Computed properties of MgGeO3 (Pmma)

This crystal was derived from MgGeO3 (R-3) by relaxing it anew from a structure of space group Pmma.

We optimised the atoms and lattice with plane-wave rev-vdW-DF2 in VASP, keeping the symmetry. We then ran the hybrid HSE06+D3(BJ) (VASP) on the result. For comparison we relaxed it with the machine-learned potential PET-OMat-S+D3(BJ).

Computing times, on virtual CPUs of a shared Intel Xeon server
Method | k-points | One run
rev-vdW-DF2 (VASP) | 3×8×5 | 98 s on 1 CPU
r2SCAN+D3(BJ) (VASP) | 3×8×5 | 2.9 min on 1 CPU
DD-RSH-CAM (VASP) | 2×5×3 | 4.2 min on 6 CPUs
HSE06+D3(BJ) (VASP) | 2×5×3 | 3.4 min on 6 CPUs
HSE06+BSE (VASP) | 4×10×6 | 26 min on 16 CPUs
PET-OMat-S+D3(BJ) | n/a | under 1 s on 1 CPU
One run is the wall time to compute the 10-atom cell from scratch, at fixed geometry with those k-points, plus any analysis of its bands, orbitals and charges, which differs between methods. One run of DD-RSH-CAM (VASP) leaves out the run for its permittivity. The time of a method with +BSE in its name includes its semilocal bands and screening, but not the run whose gap it borrows.

Band gap (eV): rev-vdW-DF2 gives 1.84, HSE06+D3(BJ) gives 3.65
Formation energy (eV/atom): rev-vdW-DF2 gives −2.268
Volume per atom (Å³): rev-vdW-DF2 gives 11.47, PET-OMat-S+D3(BJ) gives 11.53
Bulk modulus (GPa): rev-vdW-DF2 gives 67, PET-OMat-S+D3(BJ) gives 66
Harmonic-mean electron mass (m_e): rev-vdW-DF2 gives 0.317

In rev-vdW-DF2 the gap is indirect; the valence edge is mainly O p. The hybrid DD-RSH-CAM in the program VASP disagrees on the band gap, giving 5.53 eV. HLE16 in the program VASP disagrees on the harmonic-mean electron mass, giving 0.462 m_e. Excitons were added by the Bethe-Salpeter equation (HSE06+BSE, in VASP), on r2SCAN bands moved rigidly to the gap of HSE06+D3(BJ). In tests, such excitons' binding energies lay 10 to 90% above those of published calculations. The ions are held still. In a polar crystal their screening weakens the real binding, at times severalfold if it is well under 1 eV. The equation's k-mesh and limited bands can put its refractive index 5% off, or 10% near the absorption edge. HSE06's gap is often 1 to 3 eV too narrow in a wide-gap crystal, and about 1 eV in a thin film, which puts the excitons too low by as much, and an index up to 15% too high. In HSE06+BSE, the lowest direct exciton's binding energy is 0.64 eV, the lowest bright exciton's energy is 3.49 eV and the mean refractive index at 589 nm is 1.87. The binding energy counts from the smallest direct gap, and that exciton is bright.

A sample of this composition has been made, with a cell that fits R-3 (Hunt et al., 2020).

At 0 K, rev-vdW-DF2 finds it unstable, with imaginary vibration at the zone centre (down to 62i cm⁻¹). In rev-vdW-DF2 another structure, of space group R-3, lies 81 meV/atom lower.

data_MgGeO3
_symmetry_space_group_name_H-M 'Pmma'
_symmetry_Int_Tables_number 51
_cell_length_a 8.062
_cell_length_b 3.012
_cell_length_c 4.722
_cell_angle_alpha 90
_cell_angle_beta 90
_cell_angle_gamma 90
loop_
_atom_site_label
_atom_site_fract_x
_atom_site_fract_y
_atom_site_fract_z
O1 0.25 0 0.6934
O2 0.0798 0.5 0.239
Mg1 0 0 0
Ge1 0.25 0.5 0.4656